Tetragonal Hf2LiIn from first principles

Hf2LiIn was derived from Hf2CuIn (P4/mmm) by replacing Cu by Li.

The geometry is from r2SCAN (our DFT code, 500 eV cutoff) under symmetry constraints. Values from the hybrid HSE06 (our DFT code) follow a separate relaxation.

Computing times, on virtual CPUs of a shared AMD EPYC server
Method | k-points | One run
r2SCAN (our DFT code) | 13×13×5 | 35 s on 1 CPU
rSCAN (VASP) | 13×13×5 | not given
r2SCAN-L (VASP) | 13×13×5 | not given
HSE06 (our DFT code) | 11×11×4 | 41 s on 4 CPUs
HISS (our DFT code) | 11×11×4 | 33 s on 4 CPUs
One run is the wall time to compute the 4-atom cell from scratch, at fixed geometry with those k-points, plus any analysis of its bands, orbitals and charges, which differs between methods.

The cell's proportions changed by 25% as it relaxed. The plasma energy is the unscreened one, from the bands' slopes on the Fermi surface, which was sampled on a fine grid of its own, and not on the k-mesh. It is not the plasmon's energy, which is shifted by transitions between bands. Among metals that have been measured, Drude fits to optical data mostly come within 10% of such values for simple and noble metals. They are up to about 40% lower for transition metals and their compounds, and lower still for strongly correlated ones. The mean over directions is a root mean square. Spin-orbit coupling can matter with Hf: in tests on metals with 5d elements, it lowered the plasma energy by 5% typically and 17% at most. The resistivity is only the part that phonons cause in a perfect, ordered crystal, by the Boltzmann equation with harmonic phonons and no thermal expansion. In tests, half of 74 compounds measured 1.1 to 2 times r2SCAN's value, or 1.2 to 2.1 times PBEsol's, in part from their defects. A quarter measured more, carbides often several times as much, and a few about a third less than was computed. Spin-orbit coupling is left out, and can matter with Hf: in tests with Ta, W, Re, Ir and Pt, leaving it out put the resistivity 4 to 36% low. The mean over directions is the inverse of the mean conductivity, and is near a polycrystal's value. HSE06 tends to make a metal's bands too wide and its moments too large, so a GGA is often nearer to measurement.

The crystal is tetragonal, P4/mmm (No. 123), with a = 3.367 Å, c = 6.936 Å. Its sites are Li 1c (1/2, 1/2, 0); In 1d (1/2, 1/2, 1/2); Hf 2g (0, 0, 0.227).

Property | r2SCAN | HSE06
Formation energy (eV/atom) | 0.067 | 0.076
Volume per atom (Å³) | 19.66 | 19.78
Resistivity from phonons at 300 K (mean over directions), in μΩ cm | 31.4 | n/a
Drude plasma energy (mean over directions), in eV | 3.01 | n/a

It has no band gap in r2SCAN, and the states at the Fermi level are mainly Hf d. It has none in HSE06 or HISS either.

At 0 K, r2SCAN finds no imaginary vibration in a supercell of 128 atoms. In r2SCAN it is unstable against its elements.